Trigonal RbCrS2 from first principles

This crystal was built from RbCrSe2 (R3m) by replacing Se by S.

How was it computed?
The geometry is from HSE06 (our DFT code, 420 eV cutoff) under symmetry constraints. Single-point runs followed with rVV10+U (VASP; U = 3 eV on Cr d) and PBEsol+SOC (VASP). Values from r2SCAN (our DFT code) follow a separate relaxation.

Computing times, on virtual CPUs of a shared AMD EPYC server
Method | k-points | One run
HSE06 (our DFT code) | 4×4×4 | 62 s on 1 CPU
r2SCAN (our DFT code) | 10×10×10 | 1.8 min on 1 CPU
rVV10+U (VASP) | 10×10×10 | not given
PBEsol+SOC (VASP) | 10×10×10 | not given
revTPSS (VASP) | 10×10×10 | not given
MS-PBEl (VASP) | 10×10×10 | not given
PBEsol0 (our DFT code) | 4×4×4 | 62 s on 1 CPU
PBEsol+DMFT (w2dynamics) | 10×10×10 | not given
One run is the wall time to compute the 4-atom cell from scratch, at fixed geometry with those k-points, plus any analysis of its bands, orbitals and charges, which differs between methods. Semilocal runs correct the energies, forces and stresses of HSE06 (our DFT code) and PBEsol0 (our DFT code) for a coarse k-mesh, and a single run's time leaves them out. DMFT's k-points and times are for primitive cells, which can have fewer atoms, and one run covers its bands and all the iterations of its loop.

The formation energy's elemental references include the S8 molecule. The HSE06 k-mesh is coarse, which can put its gap about 0.05 eV off. The spins were started parallel, and another order may lie lower. A review of the runs doubts the band gap from PBEsol0 (our DFT code), as the step to a band edge, which was taken from another method's bands, may not hold here.

Where are the atoms?
The crystal is trigonal (R3m). Its primitive cell in POSCAR format:
RbCrS2
1.0
0 1.8319 3.173
0 -3.6639 0
7.4391 1.832 -1.0577
Cr S Rb
1 2 1
Direct
0.1682 0.3363 0.5045
0.5575 0.115 0.6725
0.7785 0.557 0.3355
0.9998 0.9997 0.9995

What does the calculation predict?
Property | Method and value
Band gap (eV) | HSE06 gives 2.49, r2SCAN gives 1.81, rVV10+U gives 1.53, PBEsol+SOC gives 1.07
Formation energy (eV/atom) | HSE06 gives −1.158, r2SCAN gives −1.230
Spin moment per atom (μB) | HSE06 gives 0.75, r2SCAN gives 0.75, rVV10+U gives 0.75, PBEsol+SOC gives 0.75
Volume per atom (Å³) | HSE06 gives 21.62, r2SCAN gives 21.66
Harmonic-mean electron mass (m_e) | r2SCAN gives 0.585
Harmonic-mean hole mass (m_e) | r2SCAN gives 2.28

PBEsol in our DFT code disagrees on the harmonic-mean electron mass, giving 0.834 m_e. MS-PBEl in the program VASP disagrees on the harmonic-mean hole mass, giving 3.07 m_e. Dynamical mean-field theory (PBEsol+DMFT in w2dynamics; U = 4.5 eV and J = 0.7 eV on Cr d; a static U of 3 eV on S p) describes the paramagnet at 600 K. Such results depend on U and J, and a gap is typically 0.6 eV off. The paramagnet is an insulator, whose states are 66% Cr d just below the gap and 54% just above. It has a gap of about 1.7 eV and unscreened d moments of up to 3.2 μB.

What is known of its stability?
At 0 K, HSE06 finds no imaginary vibration at the zone centre.